LaCoZn6 (P4/mmm)

LaCoZn6 was built from LaCoGa6 (P4/mmm) by replacing Ga by Zn.

Method
Our DFT code relaxed the cell in r2SCAN, with our DFT code's soft PAW datasets, plane waves to 500 eV, Gaussian smearing of 0.1 eV. A copy was also relaxed with the hybrid HSE06 (our DFT code).

Computing times, on virtual CPUs of a shared AMD EPYC server
Method | k-points | One run
r2SCAN (our DFT code) | 8×8×4 | 97 s on 1 CPU
r2SCAN (VASP) | 8×8×4 | not given
r2SCAN+SOC (VASP) | 8×8×4 | not given
r2SCAN (our DFT code, second run) | 8×8×4 | 1.6 min on 4 CPUs
HSE03 (our DFT code) | 7×7×3 | 41 s on 6 CPUs
HSE06 (our DFT code) | 7×7×3 | 86 s on 6 CPUs
PBEsol+DMFT (w2dynamics) | 8×8×4 | not given
One run is the wall time to compute the 8-atom cell from scratch, at fixed geometry with those k-points, plus any analysis of its bands, orbitals and charges, which differs between methods. DMFT's k-points and times are for primitive cells, which can have fewer atoms, and one run covers its bands and all the iterations of its loop.

A machine-learned potential finds that this structure, once disturbed, distorts and gains at least 32 meV per atom. r2SCAN: This metal's shear constants change too much with the k-mesh or smearing to give. r2SCAN tends to overstate a metal's moments. HSE06 tends to make a metal's bands too wide and its moments too large, so a GGA is often nearer to measurement. Bulk LaCoZn6 was computed with parallel spins. At its relaxed geometry under PBEsol, the lower of two antiparallel starts ends about 20 meV per magnetic atom lower, so the moment, gap and stability given are not the ground state's. That test may not hold for r2SCAN, which finds much larger moments.

Properties
Formation energy (eV/atom): r2SCAN gives −0.134, HSE06 gives −0.175
Spin moment per atom (μB): r2SCAN gives 0.22, HSE06 gives 0.26
Volume per atom (Å³): r2SCAN gives 17.82, HSE06 gives 18.76
Bulk modulus (GPa): r2SCAN gives 77, HSE06 gives 67

It has no band gap in r2SCAN. It has none in HSE03 or HSE06 either. With 11×11×6 k-points in place of 8×8×4, r2SCAN gives a spin moment per atom of 0.19 μB. All-electron LDA in the program FLEUR disagrees on the spin moment per atom, giving 0.06 μB. Dynamical mean-field theory (PBEsol+DMFT in w2dynamics; U = 7.3 eV and J = 0.88 eV on Co d; no 4f states) describes the paramagnet at 600 K. Such results depend on U and J. The paramagnet is a Fermi liquid. It has a mass enhancement of 1.3 and no large unscreened d moment.

Stability
At 0 K, PBEsol in our DFT code finds no imaginary vibration at the zone centre, though the machine-learned potential PET-OMat-S finds it unstable, with imaginary vibration in a supercell of 32 atoms (down to 79i cm⁻¹).

Structure
data_LaCoZn6
_symmetry_space_group_name_H-M 'P4/mmm'
_symmetry_Int_Tables_number 123
_cell_length_a 4.267
_cell_length_b 4.267
_cell_length_c 7.829
_cell_angle_alpha 90
_cell_angle_beta 90
_cell_angle_gamma 90
loop_
_atom_site_label
_atom_site_fract_x
_atom_site_fract_y
_atom_site_fract_z
Co1 0 0 0.5
Zn1 0.5 0.5 0.158
Zn2 0 0.5 0.3354
La1 0 0 0